Relaxed structures: WPt6Au

One point defect at a time was put into WPt6Au: Pt-on-W antisite; Pt vacancy (next to 4 Au and 8 Pt); W-on-Au antisite. The perfect cell has 32 atoms. Its lattice was held, and the atoms relaxed.

A neutral Pt-on-W antisite in WPt6Au (P4/mmm), 32-atom cell, relaxed in r2SCAN:
{"group": "I4/mmm", "cell": {"a": 7.95, "c": 15.729}, "sites": [["Au", "4d", 0, 0.5, 0.25], ["Au", "4e", 0, 0, 0.2474], ["Pt", "2a", 0, 0, 0], ["Pt", "8f", 0.25, 0.25, 0.25], ["Pt", "8h", 0.2432, 0.2432, 0.5], ["Pt", "16n", 0, 0.25, 0.3797], ["Pt", "16n", 0, 0.254, 0.1187], ["W", "2b", 0, 0, 0.5], ["W", "4c", 0, 0.5, 0]]}

A neutral Pt-on-W antisite in WPt6Au (P4/mmm), 32-atom cell, relaxed in PBEsol:
{"group": "I4/mmm", "cell": {"a": 7.897, "c": 15.673}, "sites": [["Au", "4d", 0, 0.5, 0.25], ["Au", "4e", 0, 0, 0.248], ["Pt", "2a", 0, 0, 0], ["Pt", "8f", 0.25, 0.25, 0.25], ["Pt", "8h", 0.2439, 0.2439, 0.5], ["Pt", "16n", 0, 0.2501, 0.3794], ["Pt", "16n", 0, 0.2533, 0.1194], ["W", "2b", 0, 0, 0.5], ["W", "4c", 0, 0.5, 0]]}

A neutral Pt vacancy (next to 4 Au and 8 Pt) in WPt6Au (P4/mmm), 32-atom cell, relaxed in r2SCAN:
{"group": "I4/mmm", "cell": {"a": 7.95, "c": 15.729}, "sites": [["Au", "8h", 0.2376, 0.2376, 0], ["Pt", "2b", 0, 0, 0.5], ["Pt", "4c", 0, 0.5, 0], ["Pt", "4d", 0, 0.5, 0.25], ["Pt", "4e", 0, 0, 0.2496], ["Pt", "16n", 0, 0.2498, 0.3704], ["Pt", "16n", 0, 0.2499, 0.1325], ["W", "8f", 0.25, 0.25, 0.25]]}

A neutral Pt vacancy (next to 4 Au and 8 Pt) in WPt6Au (P4/mmm), 32-atom cell, relaxed in PBEsol:
{"group": "I4/mmm", "cell": {"a": 7.897, "c": 15.673}, "sites": [["Au", "8h", 0.2385, 0.2385, 0], ["Pt", "2b", 0, 0, 0.5], ["Pt", "4c", 0, 0.5, 0], ["Pt", "4d", 0, 0.5, 0.25], ["Pt", "4e", 0, 0, 0.2495], ["Pt", "16n", 0, 0.2498, 0.371], ["Pt", "16n", 0, 0.2499, 0.1317], ["W", "8f", 0.25, 0.25, 0.25]]}

A neutral W-on-Au antisite in WPt6Au (P4/mmm), 32-atom cell, relaxed in r2SCAN:
{"group": "I4/mmm", "cell": {"a": 7.95, "c": 15.729}, "sites": [["Au", "2a", 0, 0, 0], ["Au", "4c", 0, 0.5, 0], ["Pt", "8f", 0.25, 0.25, 0.25], ["Pt", "8h", 0.2398, 0.2398, 0.5], ["Pt", "16n", 0, 0.243, 0.3702], ["Pt", "16n", 0, 0.2523, 0.1307], ["W", "2b", 0, 0, 0.5], ["W", "4d", 0, 0.5, 0.25], ["W", "4e", 0, 0, 0.2466]]}

A neutral W-on-Au antisite in WPt6Au (P4/mmm), 32-atom cell, relaxed in PBEsol:
{"group": "I4/mmm", "cell": {"a": 7.897, "c": 15.673}, "sites": [["Au", "2a", 0, 0, 0], ["Au", "4c", 0, 0.5, 0], ["Pt", "8f", 0.25, 0.25, 0.25], ["Pt", "8h", 0.2414, 0.2414, 0.5], ["Pt", "16n", 0, 0.2435, 0.3709], ["Pt", "16n", 0, 0.252, 0.1302], ["W", "2b", 0, 0, 0.5], ["W", "4d", 0, 0.5, 0.25], ["W", "4e", 0, 0, 0.247]]}
